Relaxed structures: TiHfCN

Films of TiHfCN with (11-20) faces were cut to different thicknesses. Each has the bulk's composition, and bare surfaces. The in-plane lattice was held at the bulk's, and all atoms relaxed.

TiHfCN (R3m), relaxed in PBE:
{"group": "R3m", "cell": {"a": 3.156, "c": 15.413}, "sites": [["C", "3a", 0, 0, 0.2458], ["Hf", "3a", 0, 0, 0.9995], ["N", "3a", 0, 0, 0.7531], ["Ti", "3a", 0, 0, 0.5016]]}

The (11-20) surface of TiHfCN (R3m), 4.7 Å film, relaxed in PBE:
12
Lattice="5.4513 0 0 -1.8271 5.1519 0 0 0 16.156" pbc="T T F"
C 2.527 3.93 6.457
N 0.943 1.299 6.612
Hf -0.772 2.508 6.552
Ti 2.709 0.005 6.71
C 3.628 1.33 8.078
Ti 1.862 2.597 8.078
N 0.012 3.824 8.078
Hf 3.616 5.102 8.078
Ti 2.709 0.005 9.446
N 0.943 1.299 9.544
Hf -0.772 2.508 9.604
C 2.527 3.93 9.699

The (11-20) surface of TiHfCN (R3m), 6.3 Å film, relaxed in PBE:
16
Lattice="5.4513 0 0 -1.8271 5.1519 0 0 0 17.734" pbc="T T F"
C 2.617 3.873 6.5
N 0.982 1.285 6.622
Hf -0.865 2.554 6.556
Ti 2.695 0.002 6.777
Ti 1.845 2.604 7.891
C 3.597 1.303 8.006
N 0.014 3.841 7.991
Hf 3.613 5.144 8.01
N 0.928 1.265 9.743
Hf 4.526 2.568 9.724
C 2.683 3.879 9.728
Ti 2.758 0.028 9.843
Ti 1.781 2.578 10.957
N 0.068 3.861 11.112
C 3.531 1.297 11.234
Hf -1.779 5.13 11.178

The (11-20) surface of TiHfCN (R3m), 7.9 Å film, relaxed in PBE:
20
Lattice="5.4513 0 0 -1.8271 5.1519 0 0 0 19.3119" pbc="T T F"
C 2.58 3.887 6.494
N 0.962 1.293 6.624
Hf -0.826 2.544 6.567
Ti 2.704 0 6.748
C 3.599 1.302 8.02
Ti 1.852 2.611 7.988
N 0.024 3.855 8.027
Hf 3.613 5.137 8.035
Ti 2.743 0.003 9.656
N 0.933 1.277 9.656
Hf 4.537 2.568 9.656
C 2.652 3.838 9.656
C 3.599 1.302 11.292
Ti 1.852 2.611 11.324
N 0.024 3.855 11.285
Hf 3.613 5.137 11.277
Ti 2.704 0 12.564
N 0.962 1.293 12.688
Hf -0.826 2.544 12.745
C 2.58 3.887 12.818

The (11-20) surface of TiHfCN (R3m), 9.5 Å film, relaxed in PBE:
24
Lattice="5.4513 0 0 -1.8271 5.1519 0 0 0 20.8899" pbc="T T F"
Hf -0.847 2.547 6.538
C 2.602 3.878 6.498
N 0.964 1.295 6.63
Ti 0.873 5.149 6.744
C 3.596 1.297 8.018
Ti 1.847 2.607 7.964
N 0.02 3.854 8.012
Hf 3.612 5.136 8.024
Ti 2.748 0.013 9.726
N 0.952 1.298 9.683
Hf 4.534 2.57 9.663
C 2.656 3.843 9.665
C 3.569 1.267 11.225
Ti 1.835 2.589 11.164
N 0.038 3.874 11.207
Hf 3.621 5.146 11.227
Ti 2.761 0.031 12.926
N 0.933 1.278 12.878
Hf 4.525 2.56 12.866
C 2.683 3.873 12.872
Ti 1.787 2.573 14.146
N 0.051 3.871 14.26
C 3.515 1.302 14.392
Hf -1.76 5.123 14.352
